Computed properties of Nb2Pt5Al (Pmmm)

This crystal was modelled from Nb2Ru5Co (Pmmm; itself made from NbRu3 by substitution) by replacing Co by Al, then replacing Ru by Pt.

The geometry is from r2SCAN (VASP, 500 eV cutoff) under symmetry constraints. Single-point runs followed with all-electron LDA (FLEUR). Values from the machine-learned potential PET-OMat-S follow a separate relaxation.

Computing times, on virtual CPUs of a shared Intel Xeon server
Method | k-points | One run
r2SCAN (VASP) | 10×11×5 | not given
r2SCAN (GPAW) | 10×11×5 | 6.4 min on 8 CPUs
LDA (FLEUR) | 10×11×5 | not given
MS-B86bl (VASP) | 10×11×5 | not given
PET-OMat-S | n/a | under 1 s on 1 CPU
One run is the wall time to compute the 8-atom cell from scratch, at fixed geometry with those k-points, plus any analysis of its bands, orbitals and charges, which differs between methods.

The density of states is a broadened average over interpolated bands, and can be 20% or more from the value at the Fermi level itself.

The crystal is orthorhombic (Pmmm). Its primitive cell in fractional coordinates:
a, b, c = 3.987, 3.952, 7.95 Å; α, β, γ = 90°, 90°, 90°
Al 0.5 0 0
Nb 0 0 0.7466
Nb 0 0 0.2534
Pt 0.5 0.5 0.7559
Pt 0 0.5 0
Pt 0.5 0.5 0.2441
Pt 0.5 0 0.5
Pt 0 0.5 0.5

Property | r2SCAN | PET-OMat-S | LDA
Formation energy (eV/atom) | −0.578 | −0.542 | n/a
Volume per atom (Å³) | 15.66 | 15.97 | n/a
Bulk modulus (GPa) | n/a | 230 | n/a
Density of states at E_F (states/eV per atom) | 0.94 | n/a | 1.03

It has no band gap in r2SCAN, and the states at the Fermi level are mainly Pt d and Nb d.

At 0 K, PET-OMat-S finds no imaginary vibration in a supercell of 32 atoms.